Relaxed structures: K2CdSnS4

Films of K2CdSnS4 with (001) faces were cut to different thicknesses. Each has the bulk's composition, and bare surfaces. The in-plane lattice was held at the bulk's, and all atoms relaxed.

K2CdSnS4 (I-42m), relaxed in PBEsol:
{"group": "I-42m", "cell": {"a": 7.699, "c": 6.699}, "sites": [["Cd", "2a", 0, 0, 0], ["K", "4c", 0, 0.5, 0], ["S", "8i", 0.1699, 0.1699, 0.7329], ["Sn", "2b", 0, 0, 0.5]]}

K2CdSnS4 (I-42m), relaxed in r2SCAN+D3(BJ):
{"group": "I-42m", "cell": {"a": 7.702, "c": 6.716}, "sites": [["Cd", "2a", 0, 0, 0], ["K", "4c", 0, 0.5, 0], ["S", "8i", 0.1698, 0.1698, 0.7309], ["Sn", "2b", 0, 0, 0.5]]}

The (001) surface of K2CdSnS4 (I-42m), 6.7 Å film, relaxed in HSE06:
16
Lattice="7.8719 0 0 0 7.8719 0 0 0 19.466" pbc="T T F"
S 6.386 1.486 6.035
S 1.486 6.386 6.035
Sn 0 0 6.996
K 3.936 0 7.238
K 0 3.936 7.238
S 1.39 1.39 8.721
S 6.482 6.482 8.721
Cd 3.936 3.936 9.355
Cd 0 0 10.111
S 5.326 2.546 10.745
S 2.546 5.326 10.745
K 3.936 0 12.228
K 0 3.936 12.228
Sn 3.936 3.936 12.47
S 2.45 2.45 13.431
S 5.422 5.422 13.431

The (001) surface of K2CdSnS4 (I-42m), 6.7 Å film, relaxed in PBEsol:
16
Lattice="7.6992 0 0 0 7.6992 0 0 0 19.466" pbc="T T F"
S 6.213 1.487 6.209
S 1.487 6.213 6.209
Sn 0 0 7.185
K 3.85 0 7.498
K 0 3.85 7.498
S 1.401 1.401 8.918
S 6.298 6.298 8.918
Cd 3.85 3.85 9.18
Cd 0 0 10.286
S 5.251 2.448 10.548
S 2.448 5.251 10.548
K 3.85 0 11.968
K 0 3.85 11.968
Sn 3.85 3.85 12.281
S 2.363 2.363 13.257
S 5.336 5.336 13.257

The (001) surface of K2CdSnS4 (I-42m), 6.7 Å film, relaxed in r2SCAN:
16
Lattice="7.8025 0 0 0 7.8025 0 0 0 19.466" pbc="T T F"
S 6.317 1.486 6.224
S 1.486 6.317 6.224
Sn 0 0 7.2
K 3.901 0 7.507
K 0 3.901 7.507
S 1.399 1.399 8.935
S 6.404 6.404 8.935
Cd 3.901 3.901 9.137
Cd 0 0 10.329
S 5.3 2.503 10.531
S 2.503 5.3 10.531
K 3.901 0 11.959
K 0 3.901 11.959
Sn 3.901 3.901 12.266
S 2.416 2.416 13.242
S 5.387 5.387 13.242

The (001) surface of K2CdSnS4 (I-42m), 6.7 Å film, relaxed in r2SCAN+D3(BJ):
16
Lattice="7.7019 0 0 0 7.7019 0 0 0 19.466" pbc="T T F"
S 6.221 1.481 6.288
S 1.481 6.221 6.288
Sn 0 0 7.286
K 3.851 0 7.601
K 0 3.851 7.601
S 1.391 1.391 9.015
Cd 3.851 3.851 9.032
S 6.311 6.311 9.015
Cd 0 0 10.434
S 5.242 2.46 10.451
S 2.46 5.242 10.451
K 3.851 0 11.865
K 0 3.851 11.865
Sn 3.851 3.851 12.18
S 2.37 2.37 13.178
S 5.332 5.332 13.178

The (001) surface of K2CdSnS4 (I-42m), 10.1 Å film, relaxed in HSE06:
24
Lattice="7.8719 0 0 0 7.8719 0 0 0 22.8178" pbc="T T F"
S 6.462 1.409 6.67
S 1.409 6.462 6.67
K 3.936 0 7.73
K 0 3.936 7.73
Sn 0 0 7.946
Cd 3.936 3.936 8.286
S 1.322 1.322 9.572
S 6.55 6.55 9.572
S 5.259 2.613 9.858
S 2.613 5.259 9.858
Cd 0 0 11.409
K 3.936 0 11.409
K 0 3.936 11.409
Sn 3.936 3.936 11.409
S 2.613 2.613 12.959
S 5.259 5.259 12.959
S 6.55 1.322 13.246
S 1.322 6.55 13.246
Cd 3.936 3.936 14.532
Sn 0 0 14.871
K 3.936 0 15.088
K 0 3.936 15.088
S 1.409 1.409 16.148
S 6.462 6.462 16.148

The (001) surface of K2CdSnS4 (I-42m), 10.1 Å film, relaxed in PBEsol:
24
Lattice="7.6992 0 0 0 7.6992 0 0 0 22.8178" pbc="T T F"
S 6.297 1.402 6.69
S 1.402 6.297 6.69
K 3.85 0 7.835
K 0 3.85 7.835
Sn 0 0 7.993
Cd 3.85 3.85 8.287
S 1.329 1.329 9.62
S 6.37 6.37 9.62
S 5.183 2.516 9.841
S 2.516 5.183 9.841
Cd 0 0 11.409
K 3.85 0 11.409
K 0 3.85 11.409
Sn 3.85 3.85 11.409
S 2.516 2.516 12.977
S 5.183 5.183 12.977
S 6.37 1.329 13.198
S 1.329 6.37 13.198
Cd 3.85 3.85 14.531
Sn 0 0 14.825
K 3.85 0 14.983
K 0 3.85 14.983
S 1.402 1.402 16.128
S 6.297 6.297 16.128

The (001) surface of K2CdSnS4 (I-42m), 10.1 Å film, relaxed in r2SCAN:
24
Lattice="7.8025 0 0 0 7.8025 0 0 0 22.8178" pbc="T T F"
S 6.398 1.404 6.647
S 1.404 6.398 6.647
K 3.901 0 7.796
K 0 3.901 7.796
Sn 0 0 7.943
Cd 3.901 3.901 8.26
S 1.328 1.328 9.577
S 6.475 6.475 9.577
S 5.229 2.573 9.853
S 2.573 5.229 9.853
Cd 0 0 11.409
K 3.901 0 11.409
K 0 3.901 11.409
Sn 3.901 3.901 11.409
S 2.573 2.573 12.965
S 5.229 5.229 12.965
S 6.475 1.328 13.241
S 1.328 6.475 13.241
Cd 3.901 3.901 14.558
Sn 0 0 14.875
K 3.901 0 15.021
K 0 3.901 15.021
S 1.404 1.404 16.171
S 6.398 6.398 16.171

The (001) surface of K2CdSnS4 (I-42m), 10.1 Å film, relaxed in r2SCAN+D3(BJ):
24
Lattice="7.7019 0 0 0 7.7019 0 0 0 22.8178" pbc="T T F"
S 6.301 1.401 6.644
S 1.401 6.301 6.644
K 3.851 0 7.847
K 0 3.851 7.847
Sn 0 0 7.945
Cd 3.851 3.851 8.253
S 1.324 1.324 9.582
S 6.378 6.378 9.582
S 5.175 2.527 9.857
S 2.527 5.175 9.857
Cd 0 0 11.409
K 3.851 0 11.409
K 0 3.851 11.409
Sn 3.851 3.851 11.409
S 2.527 2.527 12.96
S 5.175 5.175 12.96
S 6.378 1.324 13.236
S 1.324 6.378 13.236
Cd 3.851 3.851 14.565
Sn 0 0 14.872
K 3.851 0 14.97
K 0 3.851 14.97
S 1.401 1.401 16.174
S 6.301 6.301 16.174

The (001) surface of K2CdSnS4 (I-42m), 13.4 Å film, relaxed in HSE06:
32
Lattice="7.8719 0 0 0 7.8719 0 0 0 26.1697" pbc="T T F"
S 6.433 1.439 6.523
S 1.439 6.433 6.523
K 3.936 0 7.545
K 0 3.936 7.545
Sn 0 0 7.717
Cd 3.936 3.936 8.515
S 1.34 1.34 9.333
S 6.532 6.532 9.333
S 5.246 2.626 10.088
S 2.626 5.246 10.088
Cd 0 0 11.089
K 3.936 0 11.301
K 0 3.936 11.301
Sn 3.936 3.936 11.703
S 6.564 1.308 12.971
S 1.308 6.564 12.971
S 2.628 2.628 13.199
S 5.244 5.244 13.199
Sn 0 0 14.467
K 3.936 0 14.868
K 0 3.936 14.868
Cd 3.936 3.936 15.081
S 1.31 1.31 16.082
S 6.562 6.562 16.082
S 5.276 2.596 16.837
S 2.596 5.276 16.837
Cd 0 0 17.655
Sn 3.936 3.936 18.453
K 3.936 0 18.625
K 0 3.936 18.625
S 2.497 2.497 19.646
S 5.374 5.374 19.646

The (001) surface of K2CdSnS4 (I-42m), 13.4 Å film, relaxed in PBEsol:
32
Lattice="7.6992 0 0 0 7.6992 0 0 0 26.1697" pbc="T T F"
S 6.263 1.436 6.589
S 1.436 6.263 6.589
K 3.85 0 7.719
K 0 3.85 7.719
Sn 0 0 7.807
Cd 3.85 3.85 8.499
S 1.346 1.346 9.424
S 6.353 6.353 9.424
S 5.168 2.531 10.07
S 2.531 5.168 10.07
Cd 0 0 11.144
K 3.85 0 11.35
K 0 3.85 11.35
Sn 3.85 3.85 11.688
S 6.382 1.318 12.97
S 1.318 6.382 12.97
S 2.532 2.532 13.199
S 5.167 5.167 13.199
Sn 0 0 14.481
K 3.85 0 14.82
K 0 3.85 14.82
Cd 3.85 3.85 15.026
S 1.318 1.318 16.099
S 6.381 6.381 16.099
S 5.196 2.503 16.746
S 2.503 5.196 16.746
Cd 0 0 17.671
Sn 3.85 3.85 18.363
K 3.85 0 18.451
K 0 3.85 18.451
S 2.413 2.413 19.581
S 5.286 5.286 19.581

The (001) surface of K2CdSnS4 (I-42m), 13.4 Å film, relaxed in r2SCAN:
32
Lattice="7.8025 0 0 0 7.8025 0 0 0 26.1697" pbc="T T F"
S 6.367 1.435 6.545
S 1.435 6.367 6.545
K 3.901 0 7.673
K 0 3.901 7.673
Sn 0 0 7.76
Cd 3.901 3.901 8.447
S 1.345 1.345 9.385
S 6.457 6.457 9.385
S 5.216 2.586 10.041
S 2.586 5.216 10.041
Cd 0 0 11.136
K 3.901 0 11.333
K 0 3.901 11.333
Sn 3.901 3.901 11.658
S 6.488 1.315 13.009
S 1.315 6.488 13.009
S 2.586 2.586 13.161
S 5.216 5.216 13.161
Sn 0 0 14.512
K 3.901 0 14.837
K 0 3.901 14.837
Cd 3.901 3.901 15.034
S 1.315 1.315 16.129
S 6.487 6.487 16.129
S 5.246 2.556 16.785
S 2.556 5.246 16.785
Cd 0 0 17.723
Sn 3.901 3.901 18.41
K 3.901 0 18.497
K 0 3.901 18.497
S 2.466 2.466 19.625
S 5.336 5.336 19.625

The (001) surface of K2CdSnS4 (I-42m), 13.4 Å film, relaxed in r2SCAN+D3(BJ):
32
Lattice="7.7019 0 0 0 7.7019 0 0 0 26.1697" pbc="T T F"
S 6.27 1.432 6.576
S 1.432 6.27 6.576
Sn 0 0 7.797
K 3.851 0 7.765
K 0 3.851 7.765
Cd 3.851 3.851 8.424
S 1.342 1.342 9.423
S 6.359 6.359 9.423
S 5.163 2.539 10.03
S 2.539 5.163 10.03
Cd 0 0 11.169
K 3.851 0 11.36
K 0 3.851 11.36
Sn 3.851 3.851 11.639
S 6.388 1.314 13.028
S 1.314 6.388 13.028
S 2.537 2.537 13.142
S 5.165 5.165 13.142
Sn 0 0 14.531
K 3.851 0 14.81
K 0 3.851 14.81
Cd 3.851 3.851 15
S 1.312 1.312 16.14
S 6.39 6.39 16.14
S 5.193 2.509 16.747
S 2.509 5.193 16.747
Cd 0 0 17.746
K 3.851 0 18.404
K 0 3.851 18.404
Sn 3.851 3.851 18.373
S 2.419 2.419 19.594
S 5.283 5.283 19.594

The (001) surface of K2CdSnS4 (I-42m), 16.8 Å film, relaxed in HSE06:
40
Lattice="7.8719 0 0 0 7.8719 0 0 0 29.5215" pbc="T T F"
S 6.452 1.42 6.572
S 1.42 6.452 6.572
K 3.936 0 7.588
K 0 3.936 7.588
Sn 0 0 7.822
Cd 3.936 3.936 8.379
S 1.322 1.322 9.447
S 6.55 6.55 9.447
S 5.255 2.616 9.943
S 2.616 5.255 9.943
Cd 0 0 11.267
K 3.936 0 11.262
K 0 3.936 11.262
Sn 3.936 3.936 11.527
S 2.608 2.608 12.993
S 5.264 5.264 12.993
S 6.588 1.284 13.168
S 1.284 6.588 13.168
Sn 0 0 14.761
K 3.936 0 14.761
K 0 3.936 14.761
Cd 3.936 3.936 14.761
S 1.284 1.284 16.354
S 6.588 6.588 16.354
S 5.264 2.608 16.528
S 2.608 5.264 16.528
Sn 3.936 3.936 17.995
Cd 0 0 18.254
K 3.936 0 18.26
K 0 3.936 18.26
S 2.616 2.616 19.579
S 5.255 5.255 19.579
S 6.55 1.322 20.074
S 1.322 6.55 20.074
Cd 3.936 3.936 21.143
Sn 0 0 21.7
K 3.936 0 21.934
K 0 3.936 21.934
S 1.42 1.42 22.949
S 6.452 6.452 22.949

The (001) surface of K2CdSnS4 (I-42m), 16.8 Å film, relaxed in PBEsol:
40
Lattice="7.6992 0 0 0 7.6992 0 0 0 29.5215" pbc="T T F"
S 6.282 1.417 6.636
S 1.417 6.282 6.636
K 3.85 0 7.763
K 0 3.85 7.763
Sn 0 0 7.908
Cd 3.85 3.85 8.404
S 1.329 1.329 9.535
S 6.37 6.37 9.535
S 5.177 2.523 9.965
S 2.523 5.177 9.965
Cd 0 0 11.311
K 3.85 0 11.339
K 0 3.85 11.339
Sn 3.85 3.85 11.556
S 2.511 2.511 13.034
S 5.188 5.188 13.034
S 6.406 1.293 13.164
S 1.293 6.406 13.164
Sn 0 0 14.761
K 3.85 0 14.761
K 0 3.85 14.761
Cd 3.85 3.85 14.761
S 1.293 1.293 16.357
S 6.406 6.406 16.357
S 5.188 2.511 16.487
S 2.511 5.188 16.487
Sn 3.85 3.85 17.966
Cd 0 0 18.21
K 3.85 0 18.183
K 0 3.85 18.183
S 2.523 2.523 19.557
S 5.177 5.177 19.557
S 6.37 1.329 19.986
S 1.329 6.37 19.986
Cd 3.85 3.85 21.117
Sn 0 0 21.614
K 3.85 0 21.758
K 0 3.85 21.758
S 1.417 1.417 22.886
S 6.282 6.282 22.886

The (001) surface of K2CdSnS4 (I-42m), 16.8 Å film, relaxed in r2SCAN:
40
Lattice="7.8025 0 0 0 7.8025 0 0 0 29.5215" pbc="T T F"
S 6.384 1.419 6.569
S 1.419 6.384 6.569
K 3.901 0 7.694
K 0 3.901 7.694
Sn 0 0 7.832
Cd 3.901 3.901 8.345
S 1.33 1.33 9.465
S 6.473 6.473 9.465
S 5.224 2.578 9.935
S 2.578 5.224 9.935
Cd 0 0 11.274
K 3.901 0 11.303
K 0 3.901 11.303
Sn 3.901 3.901 11.522
S 2.567 2.567 12.998
S 5.236 5.236 12.998
S 6.511 1.292 13.166
S 1.292 6.511 13.166
Sn 0 0 14.761
K 3.901 0 14.761
K 0 3.901 14.761
Cd 3.901 3.901 14.761
S 1.292 1.292 16.355
S 6.511 6.511 16.355
S 5.236 2.567 16.523
S 2.567 5.236 16.523
Sn 3.901 3.901 17.999
Cd 0 0 18.248
K 3.901 0 18.219
K 0 3.901 18.219
S 2.578 2.578 19.587
S 5.224 5.224 19.587
S 6.473 1.33 20.057
S 1.33 6.473 20.057
Cd 3.901 3.901 21.176
Sn 0 0 21.69
K 3.901 0 21.827
K 0 3.901 21.827
S 1.419 1.419 22.952
S 6.384 6.384 22.952

The (001) surface of K2CdSnS4 (I-42m), 16.8 Å film, relaxed in r2SCAN+D3(BJ):
40
Lattice="7.7019 0 0 0 7.7019 0 0 0 29.5215" pbc="T T F"
S 6.284 1.418 6.598
S 1.418 6.284 6.598
K 3.851 0 7.787
K 0 3.851 7.787
Sn 0 0 7.861
Cd 3.851 3.851 8.351
S 1.328 1.328 9.495
S 6.374 6.374 9.495
S 5.171 2.531 9.953
S 2.531 5.171 9.953
Cd 0 0 11.292
K 3.851 0 11.345
K 0 3.851 11.345
Sn 3.851 3.851 11.534
S 2.517 2.517 13.009
S 5.185 5.185 13.009
S 6.41 1.291 13.172
S 1.291 6.41 13.172
Sn 0 0 14.761
K 3.851 0 14.761
K 0 3.851 14.761
Cd 3.851 3.851 14.761
S 1.291 1.291 16.349
S 6.41 6.41 16.349
S 5.185 2.517 16.512
S 2.517 5.185 16.512
Sn 3.851 3.851 17.988
Cd 0 0 18.229
K 3.851 0 18.177
K 0 3.851 18.177
S 2.531 2.531 19.568
S 5.171 5.171 19.568
S 6.374 1.328 20.027
S 1.328 6.374 20.027
Cd 3.851 3.851 21.171
Sn 0 0 21.661
K 3.851 0 21.735
K 0 3.851 21.735
S 1.418 1.418 22.924
S 6.284 6.284 22.924
